Relaxed structures: Sr2Pb3

Films of Sr2Pb3 with (100) faces were cut to different thicknesses. Each has the bulk's composition, and bare surfaces. The in-plane lattice was held at the bulk's, and all atoms relaxed.

Sr2Pb3 (P4/mbm), relaxed in PBE (Quantum ESPRESSO):
{"group": "P4/mbm", "cell": {"a": 8.431, "c": 5.025}, "sites": [["Pb", "2b", 0, 0, 0.5], ["Pb", "4h", 0.1295, 0.6295, 0.5], ["Sr", "4g", 0.1723, 0.3277, 0]]}

Sr2Pb3 (P4/mbm), relaxed in optB88-vdW (CP2K):
{"group": "P4/mbm", "cell": {"a": 8.515, "c": 5.019}, "sites": [["Pb", "2b", 0, 0, 0.5], ["Pb", "4h", 0.1288, 0.6288, 0.5], ["Sr", "4g", 0.1727, 0.3273, 0]]}

The (100) surface of Sr2Pb3 (P4/mbm), 8.4 Å film, relaxed in PBE (Quantum ESPRESSO):
10
Lattice="8.431 0 0 0 5.025 0 0 0 20.12" pbc="T T F"
Pb 5.156 2.513 6.673
Sr 2.46 0 6.818
Pb 0.057 2.513 7.969
Pb 3.275 2.513 9.144
Sr 5.914 0 9.151
Sr 1.699 0 10.969
Pb 7.49 2.513 10.976
Pb 4.273 2.513 12.151
Sr 6.676 0 13.302
Pb 0.94 2.513 13.447

The (100) surface of Sr2Pb3 (P4/mbm), 8.4 Å film, relaxed in optB88-vdW (CP2K):
10
Lattice="8.515 0 0 0 5.0196 0 0 0 20.12" pbc="T T F"
Pb 5.197 2.51 6.632
Sr 2.48 0 6.801
Pb 0.057 2.51 7.942
Sr 5.974 0 9.146
Pb 3.323 2.51 9.143
Sr 1.717 0 10.974
Pb 7.58 2.51 10.977
Pb 4.314 2.51 12.178
Sr 6.738 0 13.319
Pb 0.939 2.51 13.488

The (100) surface of Sr2Pb3 (P4/mbm), 12.6 Å film, relaxed in PBE (Quantum ESPRESSO):
15
Lattice="8.431 0 0 0 5.025 0 0 0 24.3355" pbc="T T F"
Pb 5.191 2.513 6.645
Sr 2.428 0 6.819
Pb 8.397 2.513 8.112
Pb 3.23 2.513 9.062
Sr 5.831 0 9.214
Sr 1.519 0 10.79
Pb 7.328 2.513 11.069
Pb 4.216 2.513 12.168
Pb 1.103 2.513 13.266
Sr 6.913 0 13.545
Sr 2.6 0 15.121
Pb 5.201 2.513 15.273
Pb 0.034 2.513 16.224
Sr 6.003 0 17.516
Pb 3.24 2.513 17.691

The (100) surface of Sr2Pb3 (P4/mbm), 12.6 Å film, relaxed in optB88-vdW (CP2K):
15
Lattice="8.515 0 0 0 5.0196 0 0 0 24.3355" pbc="T T F"
Pb 5.209 2.51 6.588
Sr 2.427 0 6.777
Pb 8.464 2.51 8.064
Pb 3.248 2.51 9.039
Sr 5.862 0 9.208
Sr 1.534 0 10.786
Pb 7.407 2.51 11.053
Pb 4.258 2.51 12.168
Pb 1.108 2.51 13.282
Sr 6.981 0 13.55
Sr 2.653 0 15.128
Pb 5.267 2.51 15.297
Pb 0.051 2.51 16.272
Sr 6.088 0 17.558
Pb 3.306 2.51 17.747

The (100) surface of Sr2Pb3 (P4/mbm), 16.9 Å film, relaxed in PBE (Quantum ESPRESSO):
20
Lattice="8.431 0 0 0 5.025 0 0 0 28.5509" pbc="T T F"
Pb 5.241 2.513 6.592
Sr 2.454 0 6.803
Pb 8.397 2.513 8.055
Pb 3.259 2.513 9.037
Sr 5.843 0 9.199
Sr 1.541 0 10.776
Pb 7.348 2.513 11.049
Pb 4.236 2.513 12.24
Pb 1.098 2.513 13.259
Sr 6.954 0 13.574
Sr 2.739 0 14.977
Pb 5.313 2.513 15.292
Pb 0.021 2.513 16.311
Pb 3.132 2.513 17.502
Sr 5.756 0 17.775
Sr 1.627 0 19.352
Pb 7.474 2.513 19.514
Pb 4.181 2.513 20.496
Sr 6.67 0 21.748
Pb 1.026 2.513 21.959

The (100) surface of Sr2Pb3 (P4/mbm), 16.9 Å film, relaxed in optB88-vdW (CP2K):
20
Lattice="8.515 0 0 0 5.0196 0 0 0 28.5509" pbc="T T F"
Pb 5.263 2.51 6.499
Sr 2.459 0 6.73
Pb 8.494 2.51 7.986
Pb 3.302 2.51 8.983
Sr 5.903 0 9.149
Sr 1.573 0 10.745
Pb 7.435 2.51 11.008
Pb 4.278 2.51 12.226
Pb 1.108 2.51 13.243
Sr 7.019 0 13.558
Sr 2.761 0 14.993
Pb 5.365 2.51 15.308
Pb 0.021 2.51 16.325
Pb 3.178 2.51 17.543
Sr 5.831 0 17.806
Sr 1.645 0 19.402
Pb 7.559 2.51 19.568
Pb 4.236 2.51 20.565
Sr 6.716 0 21.821
Pb 1.005 2.51 22.052
